Crystal record: Sn4TiSe8Te2 (P3m1)

Sn4TiSe8Te2 was modelled from Hf4ZrSe8Te2 (P3m1; itself made from HfSe2 by substitution) by replacing Zr by Ti, then replacing Hf by Sn.

How was it computed?
We optimised the atoms and lattice with plane-wave r2SCAN+rVV10 in VASP, keeping the symmetry. We then ran LDA (GPAW) on the result. For comparison we relaxed it with rev-vdW-DF2 (VASP).

Computing times, on virtual CPUs of a shared Intel Xeon server
Method | k-points | One run
r2SCAN+rVV10 (VASP) | 11×11×1 | not given
rev-vdW-DF2 (VASP) | 11×11×1 | not given
LDA (GPAW) | 11×11×1 | 6.8 min on 4 CPUs
v2-sregTM (VASP) | 11×11×1 | not given
LAK (VASP) | 11×11×1 | not given
HSE06 (VASP) | 6×6×1 | not given
One run is the wall time to compute the 15-atom cell from scratch, at fixed geometry with those k-points, plus any analysis of its bands, orbitals and charges, which differs between methods.

The density of states is a broadened average over interpolated bands, and can be 20% or more from the value at the Fermi level itself.

Where are the atoms?
The crystal is trigonal (P3m1). Its primitive cell in extended XYZ format, in Å:
15
Lattice="3.8299 0 0 -1.915 3.3168 0 0 0 31.6561" pbc="T T T"
Se 1.915 1.106 4.655
Se 0 2.211 1.6
Se 1.915 1.106 11.321
Se 1.915 1.106 17.125
Se 0 2.211 14.134
Se 1.915 1.106 23.844
Se 1.915 1.106 30.097
Se 0 2.211 27.006
Ti 0 0 12.732
Te 0 2.211 8.111
Te 0 2.211 20.581
Sn 0 0 0.019
Sn 0 0 6.236
Sn 0 0 18.702
Sn 0 0 25.431

What does the calculation predict?
Method | Formation energy (eV/atom) | Volume per atom (Å³) | Density of states within 0.4 eV of E_F (states/eV per atom)
r2SCAN+rVV10 | −0.509 | 26.81 | 0.27
rev-vdW-DF2 | −0.410 | 26.53 | 0.39
LDA | n/a | n/a | 0.35

It has no band gap in r2SCAN+rVV10.